Relaxed structures: MoC

In MoC, one Mo atom in 18 was replaced by Al, Ga or Pd. All runs used one cell of 36 atoms, in which the atoms and the lattice relaxed.

MoC (P-6m2), relaxed in SOGGA (VASP):
{"group": "P-6m2", "cell": {"a": 2.884, "c": 2.803}, "sites": [["C", "1d", "1/3", "2/3", 0.5], ["Mo", "1a", 0, 0, 0]]}

Al substituting for Mo in MoC (P-6m2), 1 in 18, relaxed in r2SCAN (our DFT code):
{"group": "R3m", "cell": {"a": 8.747, "c": 16.853}, "sites": [["Al", "3a", 0, 0, 0.4996], ["C", "9b", 0.2196, 0.4391, 0.2516], ["C", "9b", 0.2197, 0.4394, 0.0813], ["C", "9b", 0.2214, 0.1107, 0.9162], ["C", "9b", 0.2219, 0.4439, 0.9168], ["C", "9b", 0.2221, 0.4441, 0.7507], ["C", "9b", 0.2222, 0.4443, 0.4166], ["Mo", "3a", 0, 0, 0.0006], ["Mo", "3a", 0, 0, 0.1672], ["Mo", "3a", 0, 0, 0.3353], ["Mo", "3a", 0, 0, 0.6637], ["Mo", "3a", 0, 0, 0.8329], ["Mo", "18c", 0.0002, 0.3344, 0.5001], ["Mo", "18c", 0.0011, 0.3338, 0.0001]]}

Al substituting for Mo in MoC (P-6m2), 1 in 18, relaxed in PBEsol (our DFT code):
{"group": "R3m", "cell": {"a": 8.688, "c": 16.785}, "sites": [["Al", "3a", 0, 0, 0.4997], ["C", "9b", 0.2193, 0.4386, 0.2517], ["C", "9b", 0.2194, 0.4389, 0.0813], ["C", "9b", 0.2214, 0.1107, 0.9162], ["C", "9b", 0.222, 0.4441, 0.9169], ["C", "9b", 0.2222, 0.4443, 0.7506], ["C", "9b", 0.2222, 0.4444, 0.4165], ["Mo", "3a", 0, 0, 0.0006], ["Mo", "3a", 0, 0, 0.1672], ["Mo", "3a", 0, 0, 0.3352], ["Mo", "3a", 0, 0, 0.6638], ["Mo", "3a", 0, 0, 0.8329], ["Mo", "18c", 0.0002, 0.3343, 0.5001], ["Mo", "18c", 0.001, 0.3337, 0.0001]]}

Al substituting for Mo in MoC (P-6m2), 1 in 18, relaxed in SOGGA (VASP):
{"group": "R3m", "cell": {"a": 8.666, "c": 16.769}, "sites": [["Al", "3a", 0, 0, 0.833], ["C", "9b", 0.2193, 0.4386, 0.585], ["C", "9b", 0.2194, 0.4388, 0.4146], ["C", "9b", 0.2214, 0.1107, 0.2496], ["C", "9b", 0.222, 0.4441, 0.2502], ["C", "9b", 0.2222, 0.4443, 0.0839], ["C", "9b", 0.2222, 0.4444, 0.7498], ["Mo", "3a", 0, 0, 0.1662], ["Mo", "3a", 0, 0, 0.3339], ["Mo", "3a", 0, 0, 0.5005], ["Mo", "3a", 0, 0, 0.6685], ["Mo", "3a", 0, 0, 0.9972], ["Mo", "18c", 0.0002, 0.3342, 0.8334], ["Mo", "18c", 0.0009, 0.3337, 0.3334]]}

Al substituting for Mo in MoC (P-6m2), 1 in 18, relaxed in r2SCAN+SOC (our DFT code):
{"group": "R3m", "cell": {"a": 8.747, "c": 16.851}, "sites": [["Al", "3a", 0, 0, 0.8329], ["C", "9b", 0.2195, 0.439, 0.5849], ["C", "9b", 0.2197, 0.4393, 0.4147], ["C", "9b", 0.2214, 0.1107, 0.2495], ["C", "9b", 0.2219, 0.4438, 0.2502], ["C", "9b", 0.2221, 0.4441, 0.0841], ["C", "9b", 0.2222, 0.4444, 0.7499], ["Mo", "3a", 0, 0, 0.1662], ["Mo", "3a", 0, 0, 0.334], ["Mo", "3a", 0, 0, 0.5006], ["Mo", "3a", 0, 0, 0.6686], ["Mo", "3a", 0, 0, 0.997], ["Mo", "18c", 0.0002, 0.3344, 0.8334], ["Mo", "18c", 0.001, 0.3338, 0.3334]]}

Al substituting for Mo in MoC (P-6m2), 1 in 18, relaxed in HSE06 (our DFT code):
{"group": "R3m", "cell": {"a": 8.681, "c": 16.756}, "sites": [["Al", "3a", 0, 0, 0.8328], ["C", "9b", 0.2192, 0.4384, 0.5852], ["C", "9b", 0.2193, 0.4386, 0.4143], ["C", "9b", 0.2213, 0.1107, 0.2494], ["C", "9b", 0.2218, 0.4436, 0.2501], ["C", "9b", 0.2219, 0.4438, 0.0842], ["C", "9b", 0.2222, 0.4444, 0.7499], ["Mo", "3a", 0, 0, 0.1663], ["Mo", "3a", 0, 0, 0.3341], ["Mo", "3a", 0, 0, 0.5006], ["Mo", "3a", 0, 0, 0.6685], ["Mo", "3a", 0, 0, 0.997], ["Mo", "18c", 0.0001, 0.3344, 0.8334], ["Mo", "18c", 0.001, 0.3337, 0.3334]]}

Ga substituting for Mo in MoC (P-6m2), 1 in 18, relaxed in r2SCAN (our DFT code):
{"group": "R3m", "cell": {"a": 8.76, "c": 16.853}, "sites": [["C", "9b", 0.2163, 0.4327, 0.2523], ["C", "9b", 0.2165, 0.4331, 0.0806], ["C", "9b", 0.2211, 0.1105, 0.9161], ["C", "9b", 0.2215, 0.1107, 0.7496], ["C", "9b", 0.2222, 0.4444, 0.751], ["C", "9b", 0.2222, 0.1111, 0.2504], ["Ga", "3a", 0, 0, 0.4996], ["Mo", "3a", 0, 0, 0.0005], ["Mo", "3a", 0, 0, 0.1675], ["Mo", "3a", 0, 0, 0.3362], ["Mo", "3a", 0, 0, 0.6628], ["Mo", "3a", 0, 0, 0.8326], ["Mo", "18c", 0.0002, 0.3344, 0.6667], ["Mo", "18c", 0.002, 0.3336, 0.8334]]}

Ga substituting for Mo in MoC (P-6m2), 1 in 18, relaxed in PBEsol (our DFT code):
{"group": "R3m", "cell": {"a": 8.701, "c": 16.783}, "sites": [["C", "9b", 0.2162, 0.4323, 0.5856], ["C", "9b", 0.2164, 0.4327, 0.414], ["C", "9b", 0.221, 0.1105, 0.2495], ["C", "9b", 0.2214, 0.1107, 0.0829], ["C", "9b", 0.222, 0.111, 0.5838], ["C", "9b", 0.222, 0.111, 0.4175], ["Ga", "3a", 0, 0, 0.833], ["Mo", "3a", 0, 0, 0.1659], ["Mo", "3a", 0, 0, 0.3338], ["Mo", "3a", 0, 0, 0.5009], ["Mo", "3a", 0, 0, 0.6695], ["Mo", "3a", 0, 0, 0.9962], ["Mo", "18c", 0.0002, 0.3344, 0.0001], ["Mo", "18c", 0.0018, 0.3334, 0.1667]]}

Ga substituting for Mo in MoC (P-6m2), 1 in 18, relaxed in SOGGA (VASP):
{"group": "R3m", "cell": {"a": 8.679, "c": 16.766}, "sites": [["C", "9b", 0.2162, 0.4323, 0.2523], ["C", "9b", 0.2164, 0.4328, 0.0807], ["C", "9b", 0.221, 0.1105, 0.9162], ["C", "9b", 0.2213, 0.1107, 0.7495], ["C", "9b", 0.222, 0.111, 0.2504], ["C", "9b", 0.222, 0.111, 0.0842], ["Ga", "3a", 0, 0, 0.4997], ["Mo", "3a", 0, 0, 0.0005], ["Mo", "3a", 0, 0, 0.1675], ["Mo", "3a", 0, 0, 0.3361], ["Mo", "3a", 0, 0, 0.6629], ["Mo", "3a", 0, 0, 0.8326], ["Mo", "18c", 0.0003, 0.3344, 0.6667], ["Mo", "18c", 0.0017, 0.3334, 0.8334]]}

Ga substituting for Mo in MoC (P-6m2), 1 in 18, relaxed in r2SCAN+SOC (our DFT code):
{"group": "R3m", "cell": {"a": 8.761, "c": 16.853}, "sites": [["C", "9b", 0.2163, 0.4326, 0.5856], ["C", "9b", 0.2165, 0.4331, 0.4139], ["C", "9b", 0.2211, 0.1105, 0.2495], ["C", "9b", 0.2214, 0.1107, 0.0829], ["C", "9b", 0.2222, 0.4444, 0.2504], ["C", "9b", 0.2222, 0.4444, 0.0843], ["Ga", "3a", 0, 0, 0.8329], ["Mo", "3a", 0, 0, 0.1659], ["Mo", "3a", 0, 0, 0.3339], ["Mo", "3a", 0, 0, 0.5009], ["Mo", "3a", 0, 0, 0.6695], ["Mo", "3a", 0, 0, 0.9961], ["Mo", "18c", 0.0002, 0.3344, 0.0001], ["Mo", "18c", 0.002, 0.3336, 0.1667]]}

Ga substituting for Mo in MoC (P-6m2), 1 in 18, relaxed in HSE06 (our DFT code):
{"group": "R3m", "cell": {"a": 8.693, "c": 16.763}, "sites": [["C", "9b", 0.216, 0.4321, 0.5859], ["C", "9b", 0.2163, 0.4325, 0.4137], ["C", "9b", 0.2209, 0.1105, 0.2494], ["C", "9b", 0.2214, 0.1107, 0.083], ["C", "9b", 0.2221, 0.4441, 0.0845], ["C", "9b", 0.2222, 0.4444, 0.2503], ["Ga", "3a", 0, 0, 0.8328], ["Mo", "3a", 0, 0, 0.166], ["Mo", "3a", 0, 0, 0.334], ["Mo", "3a", 0, 0, 0.5008], ["Mo", "3a", 0, 0, 0.6693], ["Mo", "3a", 0, 0, 0.9961], ["Mo", "18c", 0.0002, 0.3344, 0.0001], ["Mo", "18c", 0.0019, 0.3338, 0.1668]]}

Pd substituting for Mo in MoC (P-6m2), 1 in 18, relaxed in r2SCAN (our DFT code):
{"group": "R3m", "cell": {"a": 8.748, "c": 16.892}, "sites": [["C", "9b", 0.2162, 0.4324, 0.5855], ["C", "9b", 0.2168, 0.4335, 0.4144], ["C", "9b", 0.2207, 0.1104, 0.083], ["C", "9b", 0.2209, 0.1105, 0.2496], ["C", "9b", 0.2215, 0.4429, 0.0845], ["C", "9b", 0.2218, 0.4435, 0.2501], ["Mo", "3a", 0, 0, 0.1664], ["Mo", "3a", 0, 0, 0.3337], ["Mo", "3a", 0, 0, 0.5002], ["Mo", "3a", 0, 0, 0.6674], ["Mo", "3a", 0, 0, 0.9982], ["Mo", "18c", 0, 0.333, 0.3334], ["Mo", "18c", 0.0005, 0.3351, 0.1667], ["Pd", "3a", 0, 0, 0.8326]]}

Pd substituting for Mo in MoC (P-6m2), 1 in 18, relaxed in PBEsol (our DFT code):
{"group": "R3m", "cell": {"a": 8.686, "c": 16.82}, "sites": [["C", "9b", 0.2166, 0.4332, 0.5853], ["C", "9b", 0.2171, 0.4342, 0.4146], ["C", "9b", 0.2206, 0.1103, 0.083], ["C", "9b", 0.2208, 0.1104, 0.2497], ["C", "9b", 0.2215, 0.443, 0.0843], ["C", "9b", 0.2219, 0.4437, 0.2501], ["Mo", "3a", 0, 0, 0.1664], ["Mo", "3a", 0, 0, 0.3337], ["Mo", "3a", 0, 0, 0.5002], ["Mo", "3a", 0, 0, 0.6674], ["Mo", "3a", 0, 0, 0.9984], ["Mo", "18c", 0.0003, 0.3347, 0.1667], ["Mo", "18c", 0.0003, 0.3336, 0.0001], ["Pd", "3a", 0, 0, 0.8327]]}

Pd substituting for Mo in MoC (P-6m2), 1 in 18, relaxed in SOGGA (VASP):
{"group": "R3m", "cell": {"a": 8.664, "c": 16.8}, "sites": [["C", "9b", 0.2167, 0.4334, 0.5852], ["C", "9b", 0.2173, 0.4345, 0.4147], ["C", "9b", 0.2206, 0.1103, 0.0829], ["C", "9b", 0.2208, 0.1104, 0.2497], ["C", "9b", 0.2215, 0.443, 0.0843], ["C", "9b", 0.2219, 0.4437, 0.2502], ["Mo", "3a", 0, 0, 0.1664], ["Mo", "3a", 0, 0, 0.3337], ["Mo", "3a", 0, 0, 0.5002], ["Mo", "3a", 0, 0, 0.6674], ["Mo", "3a", 0, 0, 0.9983], ["Mo", "18c", 0.0002, 0.3347, 0.1667], ["Mo", "18c", 0.0003, 0.3336, 0], ["Pd", "3a", 0, 0, 0.8327]]}

Pd substituting for Mo in MoC (P-6m2), 1 in 18, relaxed in r2SCAN+SOC (our DFT code):
{"group": "R3m", "cell": {"a": 8.748, "c": 16.892}, "sites": [["C", "9b", 0.2162, 0.4325, 0.2521], ["C", "9b", 0.2168, 0.4336, 0.0811], ["C", "9b", 0.2207, 0.1103, 0.7496], ["C", "9b", 0.2209, 0.1105, 0.9163], ["C", "9b", 0.2214, 0.4429, 0.7512], ["C", "9b", 0.2218, 0.4435, 0.9168], ["Mo", "3a", 0, 0, 0.0004], ["Mo", "3a", 0, 0, 0.1669], ["Mo", "3a", 0, 0, 0.334], ["Mo", "3a", 0, 0, 0.6649], ["Mo", "3a", 0, 0, 0.833], ["Mo", "18c", 0.0003, 0.3336, 0.6667], ["Mo", "18c", 0.0005, 0.3351, 0.8333], ["Pd", "3a", 0, 0, 0.4993]]}

Pd substituting for Mo in MoC (P-6m2), 1 in 18, relaxed in HSE06 (our DFT code):
{"group": "R3m", "cell": {"a": 8.681, "c": 16.791}, "sites": [["C", "9b", 0.2158, 0.4317, 0.2522], ["C", "9b", 0.2167, 0.4334, 0.0812], ["C", "9b", 0.2204, 0.1102, 0.7496], ["C", "9b", 0.2208, 0.1104, 0.9163], ["C", "9b", 0.2213, 0.4426, 0.7513], ["C", "9b", 0.2216, 0.4433, 0.9168], ["Mo", "3a", 0, 0, 0.0005], ["Mo", "3a", 0, 0, 0.1668], ["Mo", "3a", 0, 0, 0.3338], ["Mo", "3a", 0, 0, 0.6646], ["Mo", "3a", 0, 0, 0.8331], ["Mo", "18c", 0, 0.333, 0.0001], ["Mo", "18c", 0.0004, 0.3352, 0.8333], ["Pd", "3a", 0, 0, 0.4987]]}
